Relaxed structures: Y3Hf3CoHg2

One point defect at a time was put into Y3Hf3CoHg2: Y-on-Hf antisite (next to 2 Co); Co-on-Hg antisite; Y-on-Hg antisite. The perfect cell has 27 atoms. Its lattice was held, and the atoms relaxed.

A neutral Y-on-Hf antisite (next to 2 Co) in Y3Hf3CoHg2 (Amm2), 27-atom cell, relaxed in PBEsol:
27
Lattice="7.1184 4.1224 0 -7.1184 4.1224 0 0 0 10.4205" pbc="T T T"
Hf 1.498 0.999 0
Hg -2.215 4.102 0
Hg 2.224 4.154 0
Y 5.395 5.095 0
Y -0.03 6.247 0
Y 4.04 2.401 1.739
Co 0.103 0.19 1.845
Y -4.235 2.586 1.75
Hf 0.04 3.057 1.821
Hg -2.235 4.113 3.435
Hg 2.319 4.174 3.457
Y 0.003 6.21 3.457
Hf -1.559 1.031 3.581
Hf 1.596 1.044 3.588
Co -0.014 0.025 5.21
Y -4.085 2.497 5.21
Y 4.17 2.48 5.21
Hf 0.032 3.119 5.21
Hf -1.559 1.031 6.839
Hf 1.596 1.044 6.833
Hg -2.235 4.113 6.986
Hg 2.319 4.174 6.964
Y 0.003 6.21 6.963
Co 0.103 0.19 8.575
Hf 0.04 3.057 8.599
Y 4.04 2.401 8.682
Y -4.235 2.586 8.67

A neutral Co-on-Hg antisite in Y3Hf3CoHg2 (Amm2), 27-atom cell, relaxed in PBEsol:
27
Lattice="7.1184 4.1224 0 -7.1184 4.1224 0 0 0 10.4205" pbc="T T T"
Hf -1.463 1.096 0
Hg -2.343 4.11 0
Co 2.076 4.059 0
Hf -5.467 5.059 0
Y -0.068 6.149 0
Hf 0.279 3.146 1.596
Co 0.052 0.102 1.721
Y 3.936 2.725 1.656
Y 2.904 6.355 1.662
Hg -2.255 4.15 3.181
Hf -1.519 1.076 3.379
Hf 1.558 0.993 3.531
Y -0.029 6.23 3.48
Hg 2.258 4.161 3.685
Co -0.103 0.15 5.21
Y -3.974 2.623 5.21
Hf -0.076 3.089 5.21
Y -2.95 6.481 5.21
Hg 2.258 4.161 6.735
Hf 1.558 0.993 6.889
Y -0.029 6.23 6.941
Hf -1.519 1.076 7.041
Hg -2.255 4.15 7.239
Co 0.052 0.102 8.699
Y 3.936 2.725 8.764
Hf 0.279 3.146 8.825
Y 2.904 6.355 8.758

A neutral Y-on-Hg antisite in Y3Hf3CoHg2 (Amm2), 27-atom cell, relaxed in PBEsol:
27
Lattice="7.1184 4.1224 0 -7.1184 4.1224 0 0 0 10.4205" pbc="T T T"
Hf -1.606 1.031 0
Hf 1.576 1.057 0
Hg -2.241 4.101 0
Y 2.386 4.11 0
Y 0.005 6.205 0
Co -0.007 0.073 1.688
Y -4.128 2.608 1.813
Hf -0.05 3.106 1.77
Y -2.906 6.497 1.798
Hf -1.623 0.977 3.317
Hf 1.526 1.016 3.365
Hg 2.261 4.158 3.362
Y 0.021 6.25 3.489
Hg -2.202 4.139 3.62
Co -0.072 0.273 5.21
Y -4.144 2.502 5.21
Y 4.031 2.566 5.21
Hf 0.044 2.957 5.21
Hg -2.202 4.139 6.801
Y 0.021 6.25 6.932
Hf -1.623 0.977 7.103
Hf 1.526 1.016 7.055
Hg 2.261 4.158 7.058
Y -4.128 2.608 8.608
Y -2.906 6.497 8.623
Co -0.007 0.073 8.733
Hf -0.05 3.106 8.651
